Crystal record: Ge4S2SeTe (P4mm)

This crystal was derived from Pb4S2SeTe (P4mm; itself made from PbS by substitution) by replacing Pb by Ge.

Method
Structure relaxed by r2SCAN in our DFT code. Also run on that structure: the hybrid HSE06 (our DFT code). Relaxed separately: PBEsol (Quantum ESPRESSO).

Computing times, on virtual CPUs of a shared AMD EPYC server
Method | k-points | One run
r2SCAN (our DFT code) | 7×7×3 | 50 s on 1 CPU
r2SCAN (GPAW) | 7×7×3 | not given
PBEsol (Quantum ESPRESSO) | 7×7×3 | not given
v2-sregTM (VASP) | 7×7×3 | not given
LAK (VASP) | 7×7×3 | not given
HSE06 (our DFT code) | 7×7×3 | 1.7 min on 4 CPUs
One run is the wall time to compute the 8-atom cell from scratch, at fixed geometry with those k-points, plus any analysis of its bands, orbitals and charges, which differs between methods.

A machine-learned potential finds that this structure, once disturbed, distorts and gains at least 37 meV per atom. Spin-orbit coupling is left out of the properties listed below, though the crystal holds Te. The formation energy's elemental references include the S8 molecule.

Structure
{"space_group": "P4mm (No. 99)", "abc_angstrom": [4.001, 4.001, 11.49], "angles": [90, 90, 90], "sites": [["S", "1b", 0.5, 0.5, 0.5061], ["S", "1a", 0, 0, 0.2684], ["Se", "1b", 0.5, 0.5, 0.0233], ["Te", "1a", 0, 0, 0.7632], ["Ge", "1a", 0, 0, 0.0021], ["Ge", "1b", 0.5, 0.5, 0.7159], ["Ge", "1a", 0, 0, 0.477], ["Ge", "1b", 0.5, 0.5, 0.2441]]}

Properties
Band gap (eV): r2SCAN gives 0.32, HSE06 gives 0.46
Formation energy (eV/atom): r2SCAN gives −0.088, PBEsol gives −0.186
Volume per atom (Å³): r2SCAN gives 22.99, PBEsol gives 21.85
Harmonic-mean electron mass (m_e): r2SCAN gives 0.220, HSE06 gives 0.224

In r2SCAN the gap is indirect. LAK in the program VASP disagrees on the volume per atom, giving 25.11 Å³.

Stability
The polar vibrations of monochalcogenides of Ge, Sn or Pb are sensitive to the pseudopotential, the basis and, with a narrow gap or none, the k-mesh. Under one functional, two programs can differ on them by tens of cm⁻¹, and even on whether the cell is stable, so a difference between methods needn't come from the functional. At 0 K, local-orbital LDA in the program CP2K finds it unstable, with imaginary vibration at the zone centre (down to 91i cm⁻¹).